Relaxed structures: HfZr2O6

In HfZr2O6, every O atom was replaced by S or Se. Each began in the structure of HfZr2O6, and the atoms and the lattice relaxed within its symmetry.

HfZr2O6 (Immm), unstable to distortion according to a learned potential, relaxed in PBE (VASP):
{"group": "Immm", "cell": {"a": 3.608, "b": 5.103, "c": 10.824}, "sites": [["Hf", "2c", 0, 0, 0.5], ["O", "4g", 0, 0.2523, 0], ["O", "8l", 0, 0.2488, 0.3343], ["Zr", "4i", 0, 0, 0.1663]]}

HfZr2S6 (Immm), unstable to distortion according to a learned potential, relaxed in PBE (VASP):
{"group": "Immm", "cell": {"a": 4.424, "b": 6.247, "c": 13.237}, "sites": [["Hf", "2c", 0, 0, 0.5], ["S", "4g", 0, 0.253, 0], ["S", "8l", 0, 0.2489, 0.3345], ["Zr", "4i", 0, 0, 0.1663]]}

HfZr2Se6 (Immm), unstable to distortion according to a learned potential, relaxed in PBE (VASP):
{"group": "Immm", "cell": {"a": 4.921, "b": 6.647, "c": 13.0}, "sites": [["Hf", "2c", 0, 0, 0.5], ["Se", "4g", 0, 0.2684, 0], ["Se", "8l", 0, 0.2644, 0.3348], ["Zr", "4i", 0, 0, 0.1659]]}
